Relaxed structures: La5P4Sb

Films of La5P4Sb with (100) faces were cut to different thicknesses. Each has the bulk's composition, and bare surfaces. Indices refer to the conventional cell of the ordered crystal (C2/m). On the cubic axes of the simpler crystal in which P and Sb aren't told apart, (100) is of the type {211}. The in-plane lattice was held at the bulk's, and all atoms relaxed.

La5P4Sb (C2/m), relaxed in r2SCAN:
{"group": "C2/m", "cell": {"a": 14.47, "b": 4.353, "c": 10.713, "beta": 119.54}, "sites": [["La", "2a", 0, 0, 0], ["La", "4i", 0.1071, 0.5, 0.3914], ["La", "4i", 0.2047, 0, 0.8108], ["P", "4i", 0.0984, 0.5, 0.9006], ["P", "4i", 0.2011, 0, 0.2953], ["Sb", "2c", 0, 0, 0.5]]}

The (100) surface of La5P4Sb (C2/m), 6.2 Å film, relaxed in r2SCAN:
10
Lattice="10.713 0 0 0 4.3528 0 0 0 18.0726" pbc="T T F"
P 5.285 2.176 6.788
La 0.361 2.176 6.86
La 6.787 0 7.573
P 1.711 0 7.813
La 3.572 2.176 9.036
Sb 8.929 2.176 9.036
P 5.433 0 10.26
La 0.358 0 10.499
La 6.784 2.176 11.212
P 1.86 2.176 11.285

The (100) surface of La5P4Sb (C2/m), 6.2 Å film, relaxed in PBEsol:
10
Lattice="10.5553 0 0 0 4.2793 0 0 0 18.0726" pbc="T T F"
P 5.192 2.14 6.782
La 0.369 2.14 6.863
La 6.712 0 7.574
P 1.689 0 7.88
La 3.52 2.14 9.036
Sb 8.797 2.14 9.036
P 5.35 0 10.193
La 0.327 0 10.499
La 6.671 2.14 11.21
P 1.847 2.14 11.291

The (100) surface of La5P4Sb (C2/m), 12.4 Å film, relaxed in r2SCAN:
20
Lattice="10.713 0 0 0 4.3528 0 0 0 24.2675" pbc="T T F"
La 0.59 2.176 6.693
P 5.172 2.176 6.79
La 6.707 0 7.6
P 1.772 0 7.863
Sb 8.984 2.176 8.675
La 3.644 2.176 9.101
La 0.107 0 10.342
P 5.345 0 10.317
La 7.101 2.176 11.49
P 1.803 2.176 11.612
P 8.914 0 12.656
La 3.616 0 12.778
La 10.61 2.176 13.926
P 5.371 2.176 13.951
La 7.073 0 15.167
Sb 1.733 0 15.593
P 8.945 2.176 16.405
La 4.009 2.176 16.667
P 5.545 0 17.477
La 10.126 0 17.574

The (100) surface of La5P4Sb (C2/m), 12.4 Å film, relaxed in PBEsol:
20
Lattice="10.5553 0 0 0 4.2793 0 0 0 24.2675" pbc="T T F"
La 0.604 2.14 6.742
P 5.038 2.14 6.858
La 6.597 0 7.659
P 1.771 0 7.936
Sb 8.834 2.14 8.703
La 3.559 2.14 9.191
P 5.273 0 10.336
La 0.118 0 10.366
La 6.994 2.14 11.49
P 1.769 2.14 11.629
P 8.79 0 12.638
La 3.565 0 12.777
P 5.286 2.14 13.931
La 10.441 2.14 13.902
La 7 0 15.077
Sb 1.725 0 15.564
P 8.788 2.14 16.331
La 3.962 2.14 16.608
P 5.521 0 17.41
La 9.955 0 17.525

The (100) surface of La5P4Sb (C2/m), 18.6 Å film, relaxed in r2SCAN:
30
Lattice="10.713 0 0 0 4.3528 0 0 0 30.4623" pbc="T T F"
La 0.566 2.176 6.664
P 5.184 2.176 6.727
La 6.723 0 7.534
P 1.759 0 7.822
Sb 8.974 2.176 8.656
La 3.646 2.176 9.035
P 5.377 0 10.235
La 0.111 0 10.33
P 1.794 2.176 11.525
La 7.106 2.176 11.465
La 3.661 0 12.667
P 8.866 0 12.672
La 10.568 2.176 13.917
P 5.406 2.176 13.97
Sb 1.788 0 15.231
La 7.144 0 15.231
La 3.72 2.176 16.546
P 8.883 2.176 16.492
P 5.423 0 17.79
La 10.628 0 17.795
P 1.782 2.176 18.937
La 7.183 2.176 18.997
La 3.465 0 20.132
P 8.912 0 20.227
La 10.643 2.176 21.427
Sb 5.315 2.176 21.806
P 1.817 0 22.641
La 7.566 0 22.929
P 9.105 2.176 23.735
La 3.009 2.176 23.799

The (100) surface of La5P4Sb (C2/m), 18.6 Å film, relaxed in PBEsol:
30
Lattice="10.5553 0 0 0 4.2793 0 0 0 30.4623" pbc="T T F"
La 0.58 2.14 6.763
P 5.052 2.14 6.839
La 6.613 0 7.637
P 1.748 0 7.954
Sb 8.821 2.14 8.733
La 3.562 2.14 9.175
P 5.305 0 10.293
La 0.109 0 10.418
La 7.004 2.14 11.521
P 1.763 2.14 11.597
La 3.62 0 12.712
P 8.729 0 12.705
La 10.399 2.14 13.943
P 5.325 2.14 13.986
Sb 1.762 0 15.231
La 7.039 0 15.231
La 3.68 2.14 16.519
P 8.754 2.14 16.477
La 10.459 0 17.75
P 5.349 0 17.757
P 1.76 2.14 18.865
La 7.075 2.14 18.941
La 3.414 0 20.045
P 8.773 0 20.169
La 10.516 2.14 21.287
Sb 5.257 2.14 21.729
P 1.776 0 22.509
La 7.466 0 22.825
P 9.027 2.14 23.623
La 2.943 2.14 23.699
